Relaxed structures: Ti2Pt2AlP

In Ti2Pt2AlP, one Pt atom in 8 (next to 1 Al, 3 P and 4 Ti) was replaced by Co, Ir or Au. All runs used one cell of 24 atoms, in which the atoms and the lattice relaxed.

Co substituting for Pt (next to 1 Al, 3 P and 4 Ti) in Ti2Pt2AlP (R3m), 1 in 8, spin-polarized, relaxed in PBE (VASP):
{"group": "R3m", "cell": {"a": 8.304, "c": 20.541}, "sites": [["Al", "3a", 0, 0, 0.247], ["Al", "9b", 0.1686, 0.3373, 0.5826], ["Co", "3a", 0, 0, 0.1226], ["P", "3a", 0, 0, 0.7481], ["P", "9b", 0.0183, 0.5091, 0.7507], ["Pt", "3a", 0, 0, 0.625], ["Pt", "9b", 0.167, 0.334, 0.4579], ["Pt", "9b", 0.1671, 0.3342, 0.9596], ["Ti", "3a", 0, 0, 0.0057], ["Ti", "3a", 0, 0, 0.5009], ["Ti", "9b", 0.1669, 0.3337, 0.334], ["Ti", "9b", 0.1739, 0.3478, 0.8321]]}

Ir substituting for Pt (next to 1 Al, 3 P and 4 Ti) in Ti2Pt2AlP (R3m), 1 in 8, relaxed in PBE (VASP):
{"group": "R3m", "cell": {"a": 8.358, "c": 20.669}, "sites": [["Al", "3a", 0, 0, 0.2478], ["Al", "9b", 0.0002, 0.5001, 0.2498], ["Ir", "3a", 0, 0, 0.1237], ["P", "3a", 0, 0, 0.7482], ["P", "9b", 0.0065, 0.5032, 0.7489], ["Pt", "3a", 0, 0, 0.6258], ["Pt", "9b", 0.0009, 0.5005, 0.1247], ["Pt", "9b", 0.1671, 0.3343, 0.9594], ["Ti", "3a", 0, 0, 0.001], ["Ti", "3a", 0, 0, 0.5013], ["Ti", "9b", 0, 0.5, 0.0008], ["Ti", "9b", 0.1678, 0.3355, 0.8338]]}

Au substituting for Pt (next to 1 Al, 3 P and 4 Ti) in Ti2Pt2AlP (R3m), 1 in 8, relaxed in PBE (VASP):
{"group": "R3m", "cell": {"a": 8.417, "c": 20.702}, "sites": [["Al", "3a", 0, 0, 0.2526], ["Al", "9b", 0.0016, 0.5008, 0.2506], ["Au", "3a", 0, 0, 0.126], ["P", "3a", 0, 0, 0.7472], ["P", "9b", 0.1715, 0.343, 0.0794], ["Pt", "3a", 0, 0, 0.6252], ["Pt", "9b", 0.0004, 0.5002, 0.6247], ["Pt", "9b", 0.1674, 0.3347, 0.4587], ["Ti", "3a", 0, 0, 0.5013], ["Ti", "3a", 0, 0, 0.9991], ["Ti", "9b", 0.0057, 0.5029, 0.5025], ["Ti", "9b", 0.1668, 0.3337, 0.3336]]}
